Computed properties of BaMgZn2 (R-3m)

The starting structure is a calculated one from the Alexandria database (agm003191583).

r2SCAN: meta-GGA DFT (our DFT code), gave the structure
PBEsol: plane-wave DFT (our DFT code), relaxed for itself
PET-OMat-S: machine-learned potential, relaxed for itself
HSE06: hybrid DFT (our DFT code), relaxed for itself

Computing times, on virtual CPUs of a shared AMD EPYC server
Method | k-points | One run
r2SCAN (our DFT code) | 11×11×11 | 70 s on 1 CPU
r2SCAN (VASP) | 11×11×11 | not given
PBEsol (our DFT code) | 11×11×11 | 68 s on 1 CPU
MVS (VASP) | 11×11×11 | not given
r2SCAN+SOC (our DFT code) | 11×11×11 | 2.3 min on 2 CPUs
HSE06 (our DFT code) | 10×10×10 | 2.3 min on 8 CPUs
PET-OMat-S | n/a | under 1 s on 1 CPU
One run is the wall time to compute the 4-atom cell from scratch, at fixed geometry with those k-points, plus any analysis of its bands, orbitals and charges, which differs between methods.

HSE06 tends to make a metal's bands too wide and its moments too large, so a GGA is often nearer to measurement. The density of states is a broadened average over interpolated bands, and can be 20% or more from the value at the Fermi level itself. The k-mesh alone can make changes of about 3% in the density of states, so its trend here is hardly resolved.

The crystal is trigonal (R-3m). Its primitive cell in POSCAR format:
BaMgZn2
1.0
4.6355 0 0
-2.3178 -4.0145 0
0 2.6763 -5.96
Mg Zn Ba
1 2 1
Direct
0.5 0 0.5
0.8093 0.6187 0.428
0.1907 0.3813 0.572
0 0 0

Property | Method and value
Formation energy (eV/atom) | r2SCAN gives −0.160, PBEsol gives −0.120, PET-OMat-S gives −0.141, HSE06 gives −0.139
Bulk modulus (GPa) | PBEsol gives 33, PET-OMat-S gives 28, HSE06 gives 30
Density of states within 0.4 eV of E_F (states/eV per atom) | r2SCAN gives 0.68, PBEsol gives 0.73, HSE06 gives 0.61
Shear modulus (GPa) | PBEsol gives 12, PET-OMat-S gives 10, HSE06 gives 10

At 0 K, PBEsol finds no imaginary vibration at the zone centre.